Monoclinic Zn2Cd2SSeTe2 from first principles

This crystal was derived from Cd4SSeTe2 (R3m; itself made from Cd4SeTe3 by substitution) by replacing 50% of the Cd by Zn in an ordered pattern.

The geometry is from PBEsol (VASP, 450 eV cutoff) under symmetry constraints. Single-point runs followed with the hybrid HSE03 (VASP). Values from the machine-learned potential PET-OMat-S follow a separate relaxation.

Computing times, on virtual CPUs of a shared server
Method | k-points | One run
PBEsol (VASP) | 5×3×2 | 4.6 min on 2 CPUs
r2SCAN (VASP) | 5×3×2 | 4.8 min on 16 CPUs
HSE03 (VASP) | 3×2×1 | 4 min on 6 CPUs
PET-OMat-S | n/a | under 1 s on 1 CPU
One run is the wall time to compute the 16-atom cell from scratch, at fixed geometry with those k-points, plus any analysis of its bands, orbitals and charges, which differs between methods.

Spin-orbit coupling is left out of the properties listed below, though the crystal holds Te. The formation energy's elemental references include the S8 molecule.

Band gap (eV): PBEsol gives 0.12, HSE03 gives 0.92
Formation energy (eV/atom): PBEsol gives −0.470, PET-OMat-S gives −0.531
Volume per atom (Å³): PBEsol gives 27.13, PET-OMat-S gives 28.71
Bulk modulus (GPa): PET-OMat-S gives 44

The PBEsol gap is so narrow that the bands may be crossed or inverted.

At 0 K, PET-OMat-S finds no imaginary vibration in a supercell of 32 atoms. Its PBEsol energy of mixing from Cd4SSeTe2 and Zn4SSeTe2 in the R3m structure is +12 meV/atom.

The crystal is monoclinic, Pm (No. 6), with a = 7.382 Å, b = 4.238 Å, c = 14.064 Å, β = 99.5°. Its sites are S 1a (0.206, 0, 0.5738), 1b (0.670, 1/2, 0.5627); Se 1a (0.951, 0, 0.8055), 1b (0.415, 1/2, 0.7939); Zn 1a (0.994, 0, 0.9822), 1a (0.248, 0, 0.7419), 1a (0.504, 0, 0.5227), 1a (0.750, 0, 0.2539); Cd 1b (0.497, 1/2, 0.9817), 1b (0.747, 1/2, 0.7446), 1b (0.007, 1/2, 0.5216), 1b (0.252, 1/2, 0.2487); Te 1b (0.929, 1/2, 0.3208), 1a (0.456, 0, 0.3319), 1a (0.703, 0, 0.0640), 1b (0.171, 1/2, 0.0501).